Crystal record: IrNiIn4 (P4/mmm)

IrNiIn4 was built from IrNiSn4 (P4/mmm) by replacing Sn by In.

Our DFT code relaxed the cell in r2SCAN, with our DFT code's soft PAW datasets, plane waves to 500 eV, Gaussian smearing of 0.1 eV. A copy was also relaxed with the hybrid HSE06 (our DFT code), PBEsol (our DFT code) and the machine-learned potential PET-OMat-S.

Computing times, on virtual CPUs of a shared AMD EPYC server
Method | k-points | One run
r2SCAN (our DFT code) | 9×9×7 | 46 s on 1 CPU
PBEsol (our DFT code) | 9×9×7 | 37 s on 1 CPU
r2SCAN (our DFT code, second run) | 9×9×7 | 30 s on 1 CPU
OFR2 (VASP) | 9×9×7 | not given
HSE06 (our DFT code) | 7×7×6 | 85 s on 4 CPUs
HISS (our DFT code) | 7×7×6 | 39 s on 4 CPUs
PET-OMat-S | n/a | under 1 s on 1 CPU
PBEsol+DMFT (w2dynamics) | 8×8×6 | not given
One run is the wall time to compute the 6-atom cell from scratch, at fixed geometry with those k-points, plus any analysis of its bands, orbitals and charges, which differs between methods. DMFT's k-points and times are for primitive cells, which can have fewer atoms, and one run covers its bands and all the iterations of its loop.

The properties listed below are for a state with no moment on Ni. HSE06 tends to make a metal's bands too wide and its moments too large, so a GGA is often nearer to measurement. The density of states is a broadened average over interpolated bands, and can be 20% or more from the value at the Fermi level itself.

The crystal is tetragonal (P4/mmm). Its primitive cell in POSCAR format:
IrNiIn4
1.0
4.4385 0 0
0 4.4385 0
0 0 6.2492
Ni In Ir
1 4 1
Direct
0 0 0
0 0.5 0.2433
0 0.5 0.7567
0.5 0 0.2433
0.5 0 0.7567
0.5 0.5 0.5

Property | Method and value
Formation energy (eV/atom) | r2SCAN gives −0.220, HSE06 gives −0.220, PBEsol gives −0.137, PET-OMat-S gives −0.150
Volume per atom (Å³) | r2SCAN gives 20.52, HSE06 gives 20.53, PBEsol gives 20.19, PET-OMat-S gives 21.23
Bulk modulus (GPa) | HSE06 gives 101, PBEsol gives 105, PET-OMat-S gives 87
Density of states at E_F (states/eV per atom) | r2SCAN gives 0.45, HSE06 gives 0.39, PBEsol gives 0.47
Shear modulus (GPa) | PBEsol gives 37, PET-OMat-S gives 26
Debye temperature from elasticity (K) | PBEsol gives 239, PET-OMat-S gives 204
Highest phonon at Γ (cm⁻¹) | r2SCAN gives 180, HSE06 gives 177, PBEsol gives 184, PET-OMat-S gives 169

It has no band gap in r2SCAN, and the states at the Fermi level are mainly In p and Ir d. It has none in HSE06 or HISS either. Dynamical mean-field theory (PBEsol+DMFT in w2dynamics; U = 8.5 eV and J = 0.93 eV on Ni d) describes the paramagnet at 600 K. Such results depend on U and J. The paramagnet is a Fermi liquid. It has a mass enhancement of 1.1 and no large unscreened d moment.

At 0 K, r2SCAN finds no imaginary vibration at the zone centre.